Relaxed structures: Pb4SnSe2Te3

In Pb4SnSe2Te3, one Pb atom in 12 (site 3 of 4) was replaced by Sb or Bi. All runs used one cell of 30 atoms, in which the atoms and the lattice relaxed.

Pb4SnSe2Te3 (Fmm2), relaxed in r2SCAN (our DFT code) (doubtful: the k-mesh, or the interpolation on it, may be too coarse):
{"group": "Fmm2", "cell": {"a": 6.307, "b": 6.395, "c": 31.982}, "sites": [["Pb", "4a", 0, 0, 0.1012], ["Pb", "4a", 0, 0, 0.305], ["Pb", "4a", 0, 0, 0.5006], ["Pb", "4a", 0, 0, 0.8989], ["Se", "4a", 0, 0, 0.4012], ["Se", "4a", 0, 0, 0.6008], ["Sn", "4a", 0, 0, 0.6951], ["Te", "4a", 0, 0, 0.2003], ["Te", "4a", 0, 0, 0.7974], ["Te", "4a", 0, 0, 0.9995]]}

Pb4SnSe2Te3 (Fmm2), relaxed in PBEsol (our DFT code) (doubtful: the k-mesh, or the interpolation on it, may be too coarse):
{"group": "Fmm2", "cell": {"a": 6.223, "b": 6.311, "c": 31.561}, "sites": [["Pb", "4a", 0, 0, 0.101], ["Pb", "4a", 0, 0, 0.305], ["Pb", "4a", 0, 0, 0.5009], ["Pb", "4a", 0, 0, 0.8988], ["Se", "4a", 0, 0, 0.4014], ["Se", "4a", 0, 0, 0.6004], ["Sn", "4a", 0, 0, 0.6954], ["Te", "4a", 0, 0, 0.2008], ["Te", "4a", 0, 0, 0.7967], ["Te", "4a", 0, 0, 0.9994]]}

Pb4SnSe2Te3 (Fmm2), relaxed in GAM (VASP) (doubtful: the k-mesh, or the interpolation on it, may be too coarse):
{"group": "Fmm2", "cell": {"a": 6.503, "b": 6.603, "c": 34.493}, "sites": [["Pb", "4a", 0, 0, 0.0977], ["Pb", "4a", 0, 0, 0.2942], ["Pb", "4a", 0, 0, 0.491], ["Pb", "4a", 0, 0, 0.8971], ["Se", "4a", 0, 0, 0.4061], ["Se", "4a", 0, 0, 0.6081], ["Sn", "4a", 0, 0, 0.6897], ["Te", "4a", 0, 0, 0.0066], ["Te", "4a", 0, 0, 0.2026], ["Te", "4a", 0, 0, 0.807]]}

Pb4SnSe2Te3 (Fmm2), relaxed in LDA (CP2K) (doubtful: the k-mesh, or the interpolation on it, may be too coarse):
{"group": "Fmm2", "cell": {"a": 6.14, "b": 6.23, "c": 31.164}, "sites": [["Pb", "4a", 0, 0, 0.101], ["Pb", "4a", 0, 0, 0.4994], ["Pb", "4a", 0, 0, 0.6948], ["Pb", "4a", 0, 0, 0.8992], ["Se", "4a", 0, 0, 0.3998], ["Se", "4a", 0, 0, 0.5986], ["Sn", "4a", 0, 0, 0.3048], ["Te", "4a", 0, 0, 0.0004], ["Te", "4a", 0, 0, 0.2026], ["Te", "4a", 0, 0, 0.7993]]}

Sb substituting for Pb (site 3 of 4) in Pb4SnSe2Te3 (Fmm2), 1 in 12, relaxed in r2SCAN (our DFT code) (doubtful: the k-mesh, or the interpolation on it, may be too coarse):
30
Lattice="4.477 4.477 0 4.5453 -9.0223 0 -2.2385 -2.2385 -15.9533" pbc="T T T"
Pb 0.023 -4.5 -15.941
Pb 4.519 -4.519 -15.864
Pb 0.003 -0.003 -15.864
Se 0.023 -4.5 -12.81
Se 4.514 -4.514 -12.832
Pb 2.261 -2.261 -12.762
Se 0.008 -0.008 -12.832
Pb 2.285 -6.762 -12.716
Pb 6.783 -6.783 -12.716
Pb 4.5 -0.023 -9.75
Pb 4.541 -9.018 -9.655
Pb 4.527 -4.527 -9.655
Te 2.261 -2.261 -9.582
Te 2.278 -6.755 -9.533
Te 2.244 2.233 -9.533
Te 4.523 -4.523 -6.396
Te -0.001 0.001 -6.396
Te 4.5 -0.023 -6.3
Sn 2.261 -2.261 -6.214
Sn 2.27 -6.747 -6.138
Sn 2.253 2.224 -6.138
Se 2.261 -2.261 -3.275
Se 6.577 -2.1 -3.265
Sb 4.5 -0.023 -3.264
Se 2.423 2.054 -3.265
Pb 4.394 -4.394 -3.209
Pb 0.129 -0.129 -3.209
Te 4.5 -0.023 -0.142
Te 4.544 -9.021 -0.023
Te 4.524 -4.524 -0.023

Sb substituting for Pb (site 3 of 4) in Pb4SnSe2Te3 (Fmm2), 1 in 12, relaxed in PBEsol (our DFT code) (doubtful: the k-mesh, or the interpolation on it, may be too coarse):
30
Lattice="4.4059 4.4059 0 4.4825 -8.8885 0 -2.203 -2.203 -15.7282" pbc="T T T"
Te 2.256 -6.662 -15.715
Te 6.684 -6.684 -15.715
Se 0.026 -4.431 -12.607
Se 4.45 -4.45 -12.628
Pb 2.229 -2.228 -12.58
Se 0.007 -0.007 -12.628
Pb 2.256 -6.662 -12.542
Pb 6.684 -6.684 -12.542
Pb 4.479 -8.885 -9.594
Pb 4.46 -4.46 -9.594
Pb 4.431 -0.026 -9.607
Te 2.229 -2.228 -9.381
Te 2.25 -6.656 -9.327
Te 2.207 2.199 -9.327
Te 4.456 -4.456 -6.303
Te 0.001 -0.001 -6.303
Sn 2.229 -2.228 -6.156
Te 4.431 -0.026 -6.204
Sn 2.255 -6.661 -6.126
Sn 6.684 -6.684 -6.126
Pb 4.385 -4.385 -3.17
Se 2.228 -2.229 -3.171
Se 6.502 -2.096 -3.16
Pb 0.072 -0.072 -3.17
Sb 4.431 -0.026 -3.192
Se 2.361 2.045 -3.16
Te 4.431 -0.026 -0.101
Pb 6.659 -2.253 -0.02
Pb 2.229 -2.229 -0.028
Pb 2.204 2.202 -0.02

Sb substituting for Pb (site 3 of 4) in Pb4SnSe2Te3 (Fmm2), 1 in 12, relaxed in GAM (VASP) (doubtful: the k-mesh, or the interpolation on it, may be too coarse):
30
Lattice="4.6252 4.6252 0 4.7113 -9.3365 0 -2.3126 -2.3126 -17.0381" pbc="T T T"
Pb 4.674 -9.299 -16.789
Pb 0.029 -4.654 -16.825
Pb 4.72 -4.72 -16.789
Se 0.029 -4.654 -13.883
Se 4.679 -4.679 -13.857
Se 0.004 -0.004 -13.857
Pb 2.366 -6.991 -13.549
Pb 2.341 -2.341 -13.549
Pb 2.316 2.309 -13.549
Te 2.341 -2.341 -10.472
Te 2.368 -6.993 -10.43
Te 2.315 2.31 -10.43
Pb 4.654 -0.029 -10.075
Pb 4.701 -9.326 -10.01
Pb 4.693 -4.693 -10.01
Te 4.68 -4.68 -6.855
Te 0.002 -0.002 -6.855
Te 4.654 -0.029 -6.899
Sn 2.341 -2.341 -6.537
Sn 2.297 -6.922 -6.404
Sn 2.385 2.24 -6.404
Se 2.341 -2.341 -3.671
Se 6.773 -2.148 -3.601
Se 2.535 2.091 -3.601
Pb 4.514 -4.514 -3.344
Pb 0.169 -0.169 -3.344
Sb 4.654 -0.029 -3.245
Te 4.654 -0.029 -0.349
Te 4.675 -4.675 -0.192
Te 0.007 -0.007 -0.192

Sb substituting for Pb (site 3 of 4) in Pb4SnSe2Te3 (Fmm2), 1 in 12, relaxed in HSE06 (our DFT code) (doubtful):
30
Lattice="4.4995 4.4995 0 4.4852 -8.9847 0 -2.2498 -2.2498 -15.8349" pbc="T T T"
Pb -0.005 -4.495 -15.791
Pb 4.487 -4.487 -15.755
Pb 0.003 -0.003 -15.755
Se -0.005 -4.495 -12.722
Se 4.483 -4.483 -12.735
Pb 2.245 -2.245 -12.655
Se 0.007 -0.007 -12.735
Pb 2.249 -6.749 -12.62
Pb 6.726 -6.726 -12.62
Pb 4.495 0.005 -9.682
Pb 4.476 -8.975 -9.605
Pb 4.499 -4.499 -9.605
Te 2.245 -2.245 -9.467
Te 2.233 -6.732 -9.432
Te 2.257 2.242 -9.432
Te 4.488 -4.488 -6.364
Te 0.002 -0.002 -6.364
Te 4.495 0.005 -6.285
Sn 2.245 -2.245 -6.185
Sn 2.233 -6.733 -6.117
Sn 2.257 2.243 -6.117
Pb 4.421 -4.421 -3.199
Se 2.245 -2.245 -3.23
Se 6.605 -2.106 -3.241
Pb 0.069 -0.069 -3.199
Sb 4.495 0.005 -3.242
Se 2.384 2.115 -3.241
Te 4.495 0.005 -0.112
Te 4.49 -4.49 -0.009
Te 0 0 -0.009

Sb substituting for Pb (site 3 of 4) in Pb4SnSe2Te3 (Fmm2), 1 in 12, relaxed in LDA (CP2K) (doubtful: the k-mesh, or the interpolation on it, may be too coarse):
30
Lattice="4.3476 4.3476 0 4.4273 -8.7749 0 -2.1738 -2.1738 -15.5502" pbc="T T T"
Te 2.228 -6.575 -15.54
Te 6.6 -6.6 -15.54
Se 0.027 -4.374 -12.467
Se 4.395 -4.395 -12.483
Se 0.006 -0.006 -12.483
Pb 2.229 -6.577 -12.406
Pb 6.599 -6.599 -12.406
Pb 2.2 -2.2 -12.429
Pb 4.423 -8.771 -9.498
Pb 4.405 -4.405 -9.498
Pb 4.374 -0.027 -9.514
Te 2.2 -2.2 -9.283
Te 2.224 -6.571 -9.243
Te 2.177 2.171 -9.243
Te 4.4 -4.4 -6.229
Te 0.001 -0.001 -6.229
Te 4.374 -0.027 -6.16
Sn 2.232 -6.579 -6.057
Sn 6.596 -6.596 -6.057
Sn 2.2 -2.2 -6.084
Pb 4.358 -4.358 -3.129
Se 2.2 -2.2 -3.122
Se 6.45 -2.102 -3.113
Pb 0.042 -0.042 -3.129
Sb 4.374 -0.027 -3.146
Se 2.299 2.049 -3.113
Te 4.374 -0.027 -0.072
Pb 6.599 -6.599 -0.006
Pb 2.2 -2.2 -0.017
Pb 6.576 -2.229 -0.006

Bi substituting for Pb (site 3 of 4) in Pb4SnSe2Te3 (Fmm2), 1 in 12, relaxed in r2SCAN (our DFT code) (doubtful: the k-mesh, or the interpolation on it, may be too coarse):
30
Lattice="4.4751 4.4751 0 4.5475 -9.0226 0 -2.2375 -2.2375 -16.0189" pbc="T T T"
Pb 0.024 -4.499 -15.957
Pb 4.542 -9.017 -15.893
Pb 4.529 -4.529 -15.893
Se 0.024 -4.499 -12.877
Se 4.516 -4.516 -12.885
Se 0.008 -0.008 -12.885
Pb 2.285 -6.76 -12.768
Pb 2.262 -2.262 -12.786
Pb 2.238 2.237 -12.768
Pb 4.499 -0.024 -9.776
Pb 4.541 -9.016 -9.68
Pb 4.53 -4.53 -9.68
Te 2.281 -6.756 -9.593
Te 2.262 -2.262 -9.631
Te 2.242 2.233 -9.593
Te 4.546 -9.021 -6.428
Te 4.525 -4.525 -6.428
Te 4.499 -0.024 -6.384
Sn 2.276 -6.751 -6.175
Sn 2.262 -2.262 -6.249
Sn 2.248 2.227 -6.175
Se 2.262 -2.262 -3.316
Se 6.631 -2.156 -3.3
Se 2.367 2.108 -3.3
Pb 4.436 -4.436 -3.222
Pb 0.087 -0.087 -3.222
Bi 4.499 -0.024 -3.246
Te 4.499 -0.024 -0.108
Te 4.524 -4.524 -0.033
Te -0.001 0.001 -0.033

Bi substituting for Pb (site 3 of 4) in Pb4SnSe2Te3 (Fmm2), 1 in 12, relaxed in PBEsol (our DFT code) (doubtful: the k-mesh, or the interpolation on it, may be too coarse):
30
Lattice="4.4066 4.4066 0 4.4856 -8.8922 0 -2.2033 -2.2033 -15.768" pbc="T T T"
Te 2.256 -6.663 -15.757
Te 2.203 2.204 -15.757
Se 4.453 -4.453 -12.656
Se 0.006 -0.006 -12.656
Pb 2.259 -6.666 -12.576
Pb 6.686 -6.686 -12.576
Se 0.026 -4.433 -12.646
Pb 2.23 -2.23 -12.585
Pb 4.481 -8.887 -9.619
Pb 4.464 -4.464 -9.619
Pb 4.433 -0.026 -9.647
Te 2.252 -6.659 -9.359
Te 2.23 -2.23 -9.397
Te 2.207 2.199 -9.359
Te 4.459 -4.459 -6.319
Te 0.001 -0.001 -6.319
Te 4.433 -0.026 -6.27
Sn 2.262 -6.668 -6.155
Sn 6.683 -6.683 -6.155
Sn 2.23 -2.23 -6.182
Pb 4.421 -4.421 -3.179
Se 2.23 -2.23 -3.18
Se 6.559 -2.153 -3.169
Pb 0.039 -0.039 -3.179
Bi 4.433 -0.026 -3.19
Se 2.307 2.1 -3.169
Te 4.433 -0.026 -0.052
Pb 6.685 -6.685 -0.006
Pb 6.667 -2.26 -0.006
Pb 2.23 -2.23 -0.013

Bi substituting for Pb (site 3 of 4) in Pb4SnSe2Te3 (Fmm2), 1 in 12, relaxed in GAM (VASP) (doubtful: the k-mesh, or the interpolation on it, may be too coarse):
30
Lattice="4.6225 4.6225 0 4.7134 -9.3359 0 -2.3113 -2.3113 -17.0815" pbc="T T T"
Pb 4.681 -9.304 -16.815
Pb 0.03 -4.653 -16.842
Pb 4.715 -4.715 -16.815
Se 0.03 -4.653 -13.891
Se 4.679 -4.679 -13.883
Se 0.004 -0.004 -13.883
Pb 2.365 -6.988 -13.578
Pb 2.342 -2.342 -13.576
Pb 2.318 2.305 -13.578
Te 2.37 -6.992 -10.461
Te 2.342 -2.342 -10.486
Te 2.313 2.309 -10.461
Pb 4.653 -0.03 -10.115
Pb 4.704 -9.326 -10.048
Pb 4.693 -4.693 -10.048
Te 4.712 -9.334 -6.882
Te 4.685 -4.685 -6.882
Te 4.653 -0.03 -6.91
Sn 2.342 -2.342 -6.578
Sn 2.32 -6.942 -6.449
Sn 2.363 2.259 -6.449
Se 2.342 -2.342 -3.712
Se 6.824 -2.202 -3.639
Se 2.481 2.141 -3.639
Pb 4.553 -4.553 -3.347
Pb 0.13 -0.13 -3.347
Bi 4.653 -0.03 -3.272
Te 4.653 -0.03 -0.254
Te 4.676 -4.676 -0.194
Te 0.007 -0.007 -0.194

Bi substituting for Pb (site 3 of 4) in Pb4SnSe2Te3 (Fmm2), 1 in 12, relaxed in HSE06 (our DFT code) (doubtful):
30
Lattice="4.507 4.507 0 4.4836 -8.9906 0 -2.2535 -2.2535 -15.8744" pbc="T T T"
Pb 4.481 -8.988 -15.769
Pb -0.008 -4.499 -15.807
Pb 4.494 -4.494 -15.769
Se -0.008 -4.499 -12.762
Se 4.486 -4.486 -12.767
Se 0.006 -0.006 -12.767
Pb 2.248 -6.755 -12.653
Pb 6.726 -6.726 -12.653
Pb 2.246 -2.246 -12.661
Pb 4.499 0.008 -9.706
Pb 4.475 -8.982 -9.621
Pb 4.5 -4.5 -9.621
Te 2.232 -6.739 -9.474
Te 2.246 -2.246 -9.494
Te 2.26 2.247 -9.474
Te 4.49 -4.49 -6.385
Te 0.002 -0.002 -6.385
Te 4.499 0.008 -6.352
Sn 2.246 -2.246 -6.183
Sn 2.236 -6.742 -6.14
Sn 2.256 2.251 -6.14
Se 6.659 -2.152 -3.263
Se 2.339 2.168 -3.263
Pb 4.445 -4.445 -3.208
Se 2.246 -2.246 -3.242
Pb 0.046 -0.046 -3.208
Bi 4.499 0.008 -3.237
Te 4.499 0.008 -0.077
Te 4.491 -4.491 -0.02
Te 0.001 -0.001 -0.02

Bi substituting for Pb (site 3 of 4) in Pb4SnSe2Te3 (Fmm2), 1 in 12, relaxed in LDA (CP2K) (doubtful: the k-mesh, or the interpolation on it, may be too coarse):
30
Lattice="4.3493 4.3493 0 4.4326 -8.7819 0 -2.1746 -2.1746 -15.585" pbc="T T T"
Pb 4.427 -8.776 -15.577
Te 2.23 -6.58 -15.58
Pb 0.028 -4.377 -15.583
Pb 4.411 -4.411 -15.577
Te 2.174 2.175 -15.58
Se 0.028 -4.377 -12.502
Se 4.4 -4.4 -12.508
Se 0.005 -0.005 -12.508
Pb 2.234 -6.583 -12.436
Pb 6.604 -6.604 -12.436
Pb 2.202 -2.202 -12.432
Pb 4.427 -8.776 -9.516
Pb 4.41 -4.41 -9.516
Pb 4.377 -0.028 -9.547
Te 2.227 -6.577 -9.274
Te 2.202 -2.202 -9.298
Te 2.178 2.172 -9.274
Te 4.404 -4.404 -6.245
Te 0 0 -6.245
Te 4.377 -0.028 -6.219
Sn 2.238 -6.587 -6.08
Sn 6.6 -6.6 -6.08
Sn 2.202 -2.202 -6.104
Pb 4.384 -4.384 -3.137
Se 2.202 -2.202 -3.133
Se 6.504 -2.155 -3.124
Pb 0.021 -0.021 -3.137
Bi 4.377 -0.028 -3.144
Se 2.25 2.099 -3.124
Te 4.377 -0.028 -0.029
